Relaxed structures: V3CrRu4

In V3CrRu4, every V atom was replaced by Mn, Nb or Ta. Each began in the structure of V3CrRu4, and the atoms and the lattice relaxed within its symmetry.

V3CrRu4 (Im-3m), spin-polarized, relaxed in AM05 (VASP):
{"group": "Im-3m", "cell": {"a": 5.928}, "sites": [["Cr", "2a", 0, 0, 0], ["Ru", "8c", 0.25, 0.25, 0.25], ["V", "6b", 0, 0, 0.5]]}

Mn3CrRu4 (Im-3m), spin-polarized, relaxed in AM05 (VASP):
{"group": "Im-3m", "cell": {"a": 5.878}, "sites": [["Cr", "2a", 0, 0, 0], ["Mn", "6b", 0, 0, 0.5], ["Ru", "8c", 0.25, 0.25, 0.25]]}

Mn3CrRu4 (Im-3m), spin-polarized, relaxed in r2SCAN (VASP):
{"group": "Im-3m", "cell": {"a": 5.989}, "sites": [["Cr", "2a", 0, 0, 0], ["Mn", "6b", 0, 0, 0.5], ["Ru", "8c", 0.25, 0.25, 0.25]]}

Nb3CrRu4 (Im-3m), spin-polarized, unstable to distortion according to a learned potential, relaxed in AM05 (VASP):
{"group": "Im-3m", "cell": {"a": 6.192}, "sites": [["Cr", "2a", 0, 0, 0], ["Nb", "6b", 0, 0, 0.5], ["Ru", "8c", 0.25, 0.25, 0.25]]}

Nb3CrRu4 (Im-3m), spin-polarized, unstable to distortion according to a learned potential, relaxed in r2SCAN (VASP):
{"group": "Im-3m", "cell": {"a": 6.256}, "sites": [["Cr", "2a", 0, 0, 0], ["Nb", "6b", 0, 0, 0.5], ["Ru", "8c", 0.25, 0.25, 0.25]]}

Ta3CrRu4 (Im-3m), spin-polarized, relaxed in AM05 (VASP):
{"group": "Im-3m", "cell": {"a": 6.196}, "sites": [["Cr", "2a", 0, 0, 0], ["Ru", "8c", 0.25, 0.25, 0.25], ["Ta", "6b", 0, 0, 0.5]]}

Ta3CrRu4 (Im-3m), spin-polarized, relaxed in r2SCAN (VASP):
{"group": "Im-3m", "cell": {"a": 6.255}, "sites": [["Cr", "2a", 0, 0, 0], ["Ru", "8c", 0.25, 0.25, 0.25], ["Ta", "6b", 0, 0, 0.5]]}

Ta3CrRu4 (Im-3m), held on the lattice of V3CrRu4, spin-polarized, relaxed in PBEsol (our DFT code):
{"group": "Im-3m", "cell": {"a": 5.937}, "sites": [["Cr", "2a", 0, 0, 0], ["Ru", "8c", 0.25, 0.25, 0.25], ["Ta", "6b", 0, 0, 0.5]]}

Ta3CrRu4 (Im-3m), held on the lattice of V3CrRu4, spin-polarized, relaxed in AM05 (VASP):
{"group": "Im-3m", "cell": {"a": 5.928}, "sites": [["Cr", "2a", 0, 0, 0], ["Ru", "8c", 0.25, 0.25, 0.25], ["Ta", "6b", 0, 0, 0.5]]}

Ta3CrRu4 (Im-3m), held on the lattice of V3CrRu4, spin-polarized, relaxed in r2SCAN (VASP):
{"group": "Im-3m", "cell": {"a": 5.994}, "sites": [["Cr", "2a", 0, 0, 0], ["Ru", "8c", 0.25, 0.25, 0.25], ["Ta", "6b", 0, 0, 0.5]]}
